Relaxed structures: Ti2Pt2NiCuAl2

In Ti2Pt2NiCuAl2, one Cu atom in 4 was replaced by Mn, Zn or Ga. All runs used one cell of 32 atoms, in which the atoms and the lattice relaxed.

Ti2Pt2NiCuAl2 (P-4m2), relaxed in HSE06:
{"group": "P-4m2", "cell": {"a": 4.305, "c": 6.073}, "sites": [["Al", "2g", 0, 0.5, 0.7512], ["Cu", "1c", 0.5, 0.5, 0.5], ["Ni", "1a", 0, 0, 0], ["Pt", "1b", 0.5, 0.5, 0], ["Pt", "1d", 0, 0, 0.5], ["Ti", "2g", 0, 0.5, 0.2441]]}

Ti2Pt2NiCuAl2 (P-4m2), relaxed in HISS:
{"group": "P-4m2", "cell": {"a": 4.29, "c": 6.056}, "sites": [["Al", "2g", 0, 0.5, 0.7513], ["Cu", "1c", 0.5, 0.5, 0.5], ["Ni", "1a", 0, 0, 0], ["Pt", "1b", 0.5, 0.5, 0], ["Pt", "1d", 0, 0, 0.5], ["Ti", "2g", 0, 0.5, 0.2442]]}

Mn substituting for Cu in Ti2Pt2NiCuAl2 (P-4m2), 1 in 4, relaxed in r2SCAN:
{"group": "I-4m2", "cell": {"a": 8.599, "c": 12.133}, "sites": [["Al", "8i", 0, 0.2496, 0.1237], ["Al", "8i", 0, 0.2504, 0.6252], ["Cu", "2c", 0, 0.5, 0.25], ["Cu", "4e", 0, 0, 0.2473], ["Mn", "2d", 0, 0.5, 0.75], ["Ni", "8g", 0.249, 0.249, 0.5], ["Pt", "2a", 0, 0, 0], ["Pt", "2b", 0, 0, 0.5], ["Pt", "4f", 0, 0.5, 0.5012], ["Pt", "8h", 0.2488, 0.2512, 0.75], ["Ti", "8i", 0, 0.2495, 0.3773], ["Ti", "8i", 0, 0.2532, 0.8758]]}

Mn substituting for Cu in Ti2Pt2NiCuAl2 (P-4m2), 1 in 4, relaxed in PBEsol:
{"group": "I-4m2", "cell": {"a": 8.564, "c": 12.084}, "sites": [["Al", "8i", 0, 0.2495, 0.1235], ["Al", "8i", 0, 0.25, 0.6251], ["Cu", "2c", 0, 0.5, 0.25], ["Cu", "4e", 0, 0, 0.2469], ["Mn", "2d", 0, 0.5, 0.75], ["Ni", "8g", 0.2488, 0.2488, 0.5], ["Pt", "2a", 0, 0, 0], ["Pt", "2b", 0, 0, 0.5], ["Pt", "4f", 0, 0.5, 0.5013], ["Pt", "8h", 0.2488, 0.2512, 0.75], ["Ti", "8i", 0, 0.2496, 0.3772], ["Ti", "8i", 0, 0.2539, 0.8756]]}

Mn substituting for Cu in Ti2Pt2NiCuAl2 (P-4m2), 1 in 4, relaxed in HSE06:
{"group": "I-4m2", "cell": {"a": 8.588, "c": 12.125}, "sites": [["Al", "8i", 0, 0.2496, 0.1234], ["Al", "8i", 0, 0.2508, 0.6253], ["Cu", "2c", 0, 0.5, 0.25], ["Cu", "4e", 0, 0, 0.2473], ["Mn", "2d", 0, 0.5, 0.75], ["Ni", "8g", 0.2483, 0.2483, 0.5], ["Pt", "2a", 0, 0, 0], ["Pt", "2b", 0, 0, 0.5], ["Pt", "4f", 0, 0.5, 0.5015], ["Pt", "8h", 0.2486, 0.2514, 0.75], ["Ti", "8i", 0, 0.2495, 0.3777], ["Ti", "8i", 0, 0.2531, 0.8762]]}

Mn substituting for Cu in Ti2Pt2NiCuAl2 (P-4m2), 1 in 4, relaxed in HISS:
{"group": "I-4m2", "cell": {"a": 8.569, "c": 12.072}, "sites": [["Al", "8i", 0, 0.2498, 0.1237], ["Al", "8i", 0, 0.2508, 0.6251], ["Cu", "2c", 0, 0.5, 0.25], ["Cu", "4e", 0, 0, 0.2478], ["Mn", "2d", 0, 0.5, 0.75], ["Ni", "8g", 0.2484, 0.2484, 0.5], ["Pt", "2a", 0, 0, 0], ["Pt", "2b", 0, 0, 0.5], ["Pt", "4f", 0, 0.5, 0.5013], ["Pt", "8h", 0.2486, 0.2514, 0.75], ["Ti", "8i", 0, 0.2496, 0.3777], ["Ti", "8i", 0, 0.2526, 0.8764]]}

Zn substituting for Cu in Ti2Pt2NiCuAl2 (P-4m2), 1 in 4, relaxed in r2SCAN:
{"group": "I-4m2", "cell": {"a": 8.638, "c": 12.151}, "sites": [["Al", "8i", 0, 0.2463, 0.6229], ["Al", "8i", 0, 0.2505, 0.1246], ["Cu", "2c", 0, 0.5, 0.25], ["Cu", "4e", 0, 0, 0.2507], ["Ni", "8g", 0.2462, 0.2462, 0.5], ["Pt", "2a", 0, 0, 0], ["Pt", "2b", 0, 0, 0.5], ["Pt", "4f", 0, 0.5, 0.5013], ["Pt", "8h", 0.2484, 0.2516, 0.75], ["Ti", "8i", 0, 0.2474, 0.8792], ["Ti", "8i", 0, 0.2511, 0.3769], ["Zn", "2d", 0, 0.5, 0.75]]}

Zn substituting for Cu in Ti2Pt2NiCuAl2 (P-4m2), 1 in 4, relaxed in PBEsol:
{"group": "I-4m2", "cell": {"a": 8.605, "c": 12.103}, "sites": [["Al", "8i", 0, 0.2462, 0.6228], ["Al", "8i", 0, 0.2505, 0.1246], ["Cu", "2c", 0, 0.5, 0.25], ["Cu", "4e", 0, 0, 0.2506], ["Ni", "8g", 0.2467, 0.2467, 0.5], ["Pt", "2a", 0, 0, 0], ["Pt", "2b", 0, 0, 0.5], ["Pt", "4f", 0, 0.5, 0.5012], ["Pt", "8h", 0.2486, 0.2514, 0.75], ["Ti", "8i", 0, 0.2475, 0.8791], ["Ti", "8i", 0, 0.2511, 0.377], ["Zn", "2d", 0, 0.5, 0.75]]}

Zn substituting for Cu in Ti2Pt2NiCuAl2 (P-4m2), 1 in 4, relaxed in HSE06:
{"group": "I-4m2", "cell": {"a": 8.631, "c": 12.146}, "sites": [["Al", "8i", 0, 0.2463, 0.6224], ["Al", "8i", 0, 0.2505, 0.1241], ["Cu", "2c", 0, 0.5, 0.25], ["Cu", "4e", 0, 0, 0.2504], ["Ni", "8g", 0.2455, 0.2455, 0.5], ["Pt", "2a", 0, 0, 0], ["Pt", "2b", 0, 0, 0.5], ["Pt", "4f", 0, 0.5, 0.5012], ["Pt", "8h", 0.2484, 0.2516, 0.75], ["Ti", "8i", 0, 0.2474, 0.8796], ["Ti", "8i", 0, 0.2509, 0.3774], ["Zn", "2d", 0, 0.5, 0.75]]}

Zn substituting for Cu in Ti2Pt2NiCuAl2 (P-4m2), 1 in 4, relaxed in HISS:
{"group": "I-4m2", "cell": {"a": 8.598, "c": 12.12}, "sites": [["Al", "8i", 0, 0.2464, 0.6225], ["Al", "8i", 0, 0.2504, 0.1239], ["Cu", "2c", 0, 0.5, 0.25], ["Cu", "4e", 0, 0, 0.2503], ["Ni", "8g", 0.245, 0.245, 0.5], ["Pt", "2a", 0, 0, 0], ["Pt", "2b", 0, 0, 0.5], ["Pt", "4f", 0, 0.5, 0.5013], ["Pt", "8h", 0.2485, 0.2515, 0.75], ["Ti", "8i", 0, 0.2474, 0.8795], ["Ti", "8i", 0, 0.2509, 0.3773], ["Zn", "2d", 0, 0.5, 0.75]]}

Ga substituting for Cu in Ti2Pt2NiCuAl2 (P-4m2), 1 in 4, relaxed in r2SCAN:
{"group": "I-4m2", "cell": {"a": 8.649, "c": 12.168}, "sites": [["Al", "8i", 0, 0.2445, 0.6218], ["Al", "8i", 0, 0.2499, 0.1241], ["Cu", "2c", 0, 0.5, 0.25], ["Cu", "4e", 0, 0, 0.2505], ["Ga", "2d", 0, 0.5, 0.75], ["Ni", "8g", 0.2454, 0.2454, 0.5], ["Pt", "2a", 0, 0, 0], ["Pt", "2b", 0, 0, 0.5], ["Pt", "4f", 0, 0.5, 0.0004], ["Pt", "8h", 0.2499, 0.2501, 0.75], ["Ti", "8i", 0, 0.2476, 0.8791], ["Ti", "8i", 0, 0.2516, 0.3765]]}

Ga substituting for Cu in Ti2Pt2NiCuAl2 (P-4m2), 1 in 4, relaxed in PBEsol:
{"group": "I-4m2", "cell": {"a": 8.618, "c": 12.11}, "sites": [["Al", "8i", 0, 0.2441, 0.6216], ["Al", "8i", 0, 0.2499, 0.1241], ["Cu", "2c", 0, 0.5, 0.25], ["Cu", "4e", 0, 0, 0.2504], ["Ga", "2d", 0, 0.5, 0.75], ["Ni", "8g", 0.2459, 0.2459, 0.5], ["Pt", "2a", 0, 0, 0], ["Pt", "2b", 0, 0, 0.5], ["Pt", "4f", 0, 0.5, 0], ["Pt", "8h", 0.2497, 0.2503, 0.75], ["Ti", "8i", 0, 0.2477, 0.8791], ["Ti", "8i", 0, 0.2517, 0.3766]]}

Ga substituting for Cu in Ti2Pt2NiCuAl2 (P-4m2), 1 in 4, relaxed in HSE06:
{"group": "I-4m2", "cell": {"a": 8.649, "c": 12.135}, "sites": [["Al", "8i", 0, 0.2445, 0.6213], ["Al", "8i", 0, 0.2497, 0.1235], ["Cu", "2c", 0, 0.5, 0.25], ["Cu", "4e", 0, 0, 0.2503], ["Ga", "2d", 0, 0.5, 0.75], ["Ni", "8g", 0.2439, 0.2439, 0.5], ["Pt", "2a", 0, 0, 0], ["Pt", "2b", 0, 0, 0.5], ["Pt", "4f", 0, 0.5, 0.0003], ["Pt", "8h", 0.2495, 0.2505, 0.75], ["Ti", "8i", 0, 0.2476, 0.8796], ["Ti", "8i", 0, 0.2514, 0.377]]}

Ga substituting for Cu in Ti2Pt2NiCuAl2 (P-4m2), 1 in 4, relaxed in HISS:
{"group": "I-4m2", "cell": {"a": 8.623, "c": 12.09}, "sites": [["Al", "8i", 0, 0.2449, 0.6214], ["Al", "8i", 0, 0.2496, 0.1233], ["Cu", "2c", 0, 0.5, 0.25], ["Cu", "4e", 0, 0, 0.2507], ["Ga", "2d", 0, 0.5, 0.75], ["Ni", "8g", 0.2427, 0.2427, 0.5], ["Pt", "2a", 0, 0, 0], ["Pt", "2b", 0, 0, 0.5], ["Pt", "4f", 0, 0.5, 0.0003], ["Pt", "8h", 0.2496, 0.2504, 0.75], ["Ti", "8i", 0, 0.2475, 0.8795], ["Ti", "8i", 0, 0.2514, 0.377]]}
